Crystal record: In2AlPAs2 (Cm)

The starting structure is that of InAs (F-43m), with 1/3 of the As replaced by P and 1/3 of the In replaced by Al in one ordered arrangement.

Method
PBE: plane-wave DFT (VASP), gave the structure
PBE0@PBE: hybrid DFT (GPAW), at the PBE geometry
PET-MAD-S 1.6: machine-learned potential, relaxed for itself
rSCAN: meta-GGA DFT (GPAW), at the PBE geometry

Computing times, on virtual CPUs of a shared server
Method | k-points | One run
PBE (VASP) | 6×6×5 | not given
rSCAN (GPAW) | 6×6×5 | 6.9 min on 2 CPUs
PBE0@PBE (GPAW) | 4×4×3 | 4.4 min on 2 CPUs
PET-MAD-S 1.6 | n/a | under 1 s on 1 CPU
One run is the wall time to compute the 6-atom cell from scratch, at fixed geometry with those k-points, plus any analysis of its bands, orbitals and charges, which differs between methods.

The formation energy's elemental references include orthorhombic P.

Structure
The crystal is monoclinic (Cm). Its primitive cell in fractional coordinates:
a, b, c = 7.272, 7.272, 5.954 Å; α, β, γ = 114°, 114°, 33.66°
Al 0.1713 0.1713 0.4153
P 0.3254 0.3254 0.3378
As 0.0074 0.0074 0.0219
As 0.6676 0.6676 0.6408
In 0.4982 0.4982 0.7435
In 0.83 0.83 0.0906

Al has 3 As at 2.48 to 2.51 and 1 P at 2.38 Å.

Properties
Property | Method and value
Band gap (eV) | PBE gives 0.46, PBE0@PBE gives 1.73, rSCAN gives 0.89
Formation energy (eV/atom) | PBE gives −0.327, PET-MAD-S 1.6 gives −0.463
Volume per atom (Å³) | PBE gives 26.33, PET-MAD-S 1.6 gives 25.54
Bulk modulus (GPa) | PBE gives 58, PET-MAD-S 1.6 gives 63
Harmonic-mean electron mass (m_e) | PBE gives 0.040, rSCAN gives 0.066
Harmonic-mean hole mass (m_e) | PBE gives 0.09, rSCAN gives 0.15
Shear modulus (GPa) | PBE gives 32, PET-MAD-S 1.6 gives 32

In PBE the gap is direct; the valence edge is mainly As p and P p; the conduction edge is mainly In s and As s.

Stability
At 0 K, PBE finds no imaginary vibration at the zone centre.